Tetragonal Hf2MnAu from first principles

This crystal was built from Ti2MoAu (P4/mmm) by replacing Ti by Hf, then replacing Mo by Mn.

How was it computed?
The geometry is from r2SCAN (our DFT code, 500 eV cutoff) under symmetry constraints. Values from the hybrid HSE06 (our DFT code) and PBEsol (our DFT code) follow a separate relaxation.

Computing times, on virtual CPUs of a shared AMD EPYC server
Method | k-points | One run
r2SCAN (our DFT code) | 11×11×6 | 38 s on 1 CPU
r2SCAN (VASP) | 11×11×6 | not given
PBEsol (our DFT code) | 11×11×6 | 28 s on 1 CPU
TPSS (VASP) | 11×11×6 | not given
HSE12s (our DFT code) | 9×9×5 | 30 s on 4 CPUs
HSE06 (our DFT code) | 9×9×5 | 32 s on 4 CPUs
RPA@r2SCAN (VASP) | n/a | not given
PBEsol+DMFT (w2dynamics) | 16×16×8 | not given
One run is the wall time to compute the 4-atom cell from scratch, at fixed geometry with those k-points, plus any analysis of its bands, orbitals and charges, which differs between methods. The RPA's time for a cell covers about twenty starts of its program, on the primitive cell and several k-meshes, which count as one run. DMFT's k-points and times are for primitive cells, which can have fewer atoms, and one run covers its bands and all the iterations of its loop.

The properties listed below are for a state with no moment on Mn. The formation energy's elemental references include antiferromagnetic fcc Mn. HSE06 tends to make a metal's bands too wide and its moments too large, so a GGA is often nearer to measurement. The density of states is a broadened average over interpolated bands, and can be 20% or more from the value at the Fermi level itself.

What does the calculation predict?
Formation energy (eV/atom): r2SCAN gives −0.290, HSE06 gives −0.019, PBEsol gives −0.370
Volume per atom (Å³): r2SCAN gives 17.48, HSE06 gives 17.66, PBEsol gives 17.06
Bulk modulus (GPa): HSE06 gives 159, PBEsol gives 166
Density of states at E_F (states/eV per atom): r2SCAN gives 0.69, HSE06 gives 0.50, PBEsol gives 0.74
Shear modulus (GPa): PBEsol gives 48
Debye temperature from elasticity (K): PBEsol gives 235

It has no band gap in r2SCAN, and the states at the Fermi level are mainly Hf d and Mn d. It has none in HSE12s or HSE06 either. The hybrid HSE12s in our DFT code disagrees on the shear modulus, giving 75 GPa. Dynamical mean-field theory (PBEsol+DMFT in w2dynamics; U = 6 eV and J = 0.76 eV on Mn d) describes the paramagnet at 600 K. Such results depend on U and J. The paramagnet is a Fermi liquid. It has a mass enhancement of 1.1 and no large unscreened d moment.

What is known of its stability?
At 0 K, r2SCAN finds no imaginary vibration at the zone centre. The RPA's numerical error is about 5 meV per atom in a crystal with a clear gap and 15 in one without, or at times three times that, so it doesn't resolve smaller differences. Its formation energies count from magnetic elements whose own energies can be 0.1 to 0.2 eV per atom off. In RPA@r2SCAN (VASP), at the r2SCAN geometry, this crystal's formation energy from the elements is −0.334 eV/atom.

Where are the atoms?
Tetragonal, P4/mmm (No. 123), with a = 3.219 Å, c = 6.749 Å
Hf 2g (0, 0, 0.224)
Mn 1c (1/2, 1/2, 0)
Au 1d (1/2, 1/2, 1/2)